Relaxed structures: MnSe2

Biaxial strain was applied to MnSe2 in the (0001) plane. Positive strain is tensile. The atoms and the rest of the lattice relaxed, so that the only stress is the imposed one.

MnSe2 (P-3m1), spin-polarized, relaxed in optB86b-vdW (VASP):
{"group": "P-3m1", "cell": {"a": 3.475, "c": 5.716}, "sites": [["Mn", "1a", 0, 0, 0], ["Se", "2d", "1/3", "2/3", 0.249]]}

MnSe2 (P-3m1), spin-polarized, relaxed in vdW-DF-cx (SIESTA):
{"group": "P-3m1", "cell": {"a": 3.508, "c": 5.558}, "sites": [["Mn", "1a", 0, 0, 0], ["Se", "2d", "1/3", "2/3", 0.2555]]}

MnSe2 (P-3m1), +0.75% biaxial strain in the (0001) plane, spin-polarized, relaxed in r2SCAN+rVV10 (our DFT code):
{"group": "P-3m1", "cell": {"a": 3.599, "c": 5.611}, "sites": [["Mn", "1a", 0, 0, 0], ["Se", "2d", "1/3", "2/3", 0.2453]]}

MnSe2 (P-3m1), +0.75% biaxial strain in the (0001) plane, spin-polarized, relaxed in rVV10 (our DFT code):
{"group": "P-3m1", "cell": {"a": 3.605, "c": 5.665}, "sites": [["Mn", "1a", 0, 0, 0], ["Se", "2d", "1/3", "2/3", 0.2469]]}

MnSe2 (P-3m1), +0.75% biaxial strain in the (0001) plane, spin-polarized, relaxed in optB86b-vdW (VASP):
{"group": "P-3m1", "cell": {"a": 3.501, "c": 5.65}, "sites": [["Mn", "1a", 0, 0, 0], ["Se", "2d", "1/3", "2/3", 0.2496]]}

MnSe2 (P-3m1), +1.5% biaxial strain in the (0001) plane, spin-polarized, relaxed in r2SCAN+rVV10 (our DFT code):
{"group": "P-3m1", "cell": {"a": 3.626, "c": 5.553}, "sites": [["Mn", "1a", 0, 0, 0], ["Se", "2d", "1/3", "2/3", 0.2457]]}

MnSe2 (P-3m1), +1.5% biaxial strain in the (0001) plane, spin-polarized, relaxed in rVV10 (our DFT code):
{"group": "P-3m1", "cell": {"a": 3.632, "c": 5.616}, "sites": [["Mn", "1a", 0, 0, 0], ["Se", "2d", "1/3", "2/3", 0.2473]]}

MnSe2 (P-3m1), +1.5% biaxial strain in the (0001) plane, spin-polarized, relaxed in optB86b-vdW (VASP):
{"group": "P-3m1", "cell": {"a": 3.527, "c": 5.591}, "sites": [["Mn", "1a", 0, 0, 0], ["Se", "2d", "1/3", "2/3", 0.2501]]}

MnSe2 (P-3m1), +2.25% biaxial strain in the (0001) plane, spin-polarized, relaxed in r2SCAN+rVV10 (our DFT code):
{"group": "P-3m1", "cell": {"a": 3.653, "c": 5.498}, "sites": [["Mn", "1a", 0, 0, 0], ["Se", "2d", "1/3", "2/3", 0.2462]]}

MnSe2 (P-3m1), +2.25% biaxial strain in the (0001) plane, spin-polarized, relaxed in rVV10 (our DFT code):
{"group": "P-3m1", "cell": {"a": 3.659, "c": 5.567}, "sites": [["Mn", "1a", 0, 0, 0], ["Se", "2d", "1/3", "2/3", 0.2476]]}

MnSe2 (P-3m1), +2.25% biaxial strain in the (0001) plane, spin-polarized, relaxed in optB86b-vdW (VASP):
{"group": "P-3m1", "cell": {"a": 3.553, "c": 5.537}, "sites": [["Mn", "1a", 0, 0, 0], ["Se", "2d", "1/3", "2/3", 0.2506]]}

MnSe2 (P-3m1), +2.25% biaxial strain in the (0001) plane, spin-polarized, relaxed in vdW-DF-cx (SIESTA):
{"group": "P-3m1", "cell": {"a": 3.587, "c": 5.42}, "sites": [["Mn", "1a", 0, 0, 0], ["Se", "2d", "1/3", "2/3", 0.2556]]}

MnSe2 (P-3m1), +2.25% biaxial strain in the (0001) plane, other dimensions held, spin-polarized, relaxed in r2SCAN+rVV10 (our DFT code):
{"group": "P-3m1", "cell": {"a": 3.653, "c": 5.664}, "sites": [["Mn", "1a", 0, 0, 0], ["Se", "2d", "1/3", "2/3", 0.2399]]}

MnSe2 (P-3m1), +2.25% biaxial strain in the (0001) plane, other dimensions held, spin-polarized, relaxed in rVV10 (our DFT code):
{"group": "P-3m1", "cell": {"a": 3.659, "c": 5.716}, "sites": [["Mn", "1a", 0, 0, 0], ["Se", "2d", "1/3", "2/3", 0.2423]]}

MnSe2 (P-3m1), +2.25% biaxial strain in the (0001) plane, other dimensions held, spin-polarized, relaxed in optB86b-vdW (VASP):
{"group": "P-3m1", "cell": {"a": 3.553, "c": 5.716}, "sites": [["Mn", "1a", 0, 0, 0], ["Se", "2d", "1/3", "2/3", 0.244]]}
